Relaxed structures: BaSrCl4

One point defect at a time was put into BaSrCl4: Ba vacancy; Cl interstitial. The perfect cell has 24 atoms. Its lattice was held, and the atoms relaxed.

A neutral Ba vacancy in BaSrCl4 (P4/mmm), 24-atom cell, spin-polarized, relaxed in PBEsol (VASP):
{"group": "I4/mmm", "cell": {"a": 10.009, "c": 14.253}, "sites": [["Ba", "2a", 0, 0, 0], ["Ba", "4c", 0, 0.5, 0], ["Cl", "16n", 0, 0.25, 0.1298], ["Cl", "16n", 0, 0.2512, 0.366], ["Sr", "8f", 0.25, 0.25, 0.25]]}

A neutral Cl interstitial in BaSrCl4 (P4/mmm), 24-atom cell, spin-polarized, relaxed in PBEsol (VASP):
{"group": "I4/mmm", "cell": {"a": 10.009, "c": 14.253}, "sites": [["Ba", "8h", 0.2425, 0.2425, 0], ["Cl", "2a", 0, 0, 0], ["Cl", "16n", 0, 0.2513, 0.374], ["Cl", "16n", 0, 0.2535, 0.1387], ["Sr", "4d", 0, 0.5, 0.25], ["Sr", "4e", 0, 0, 0.2571]]}
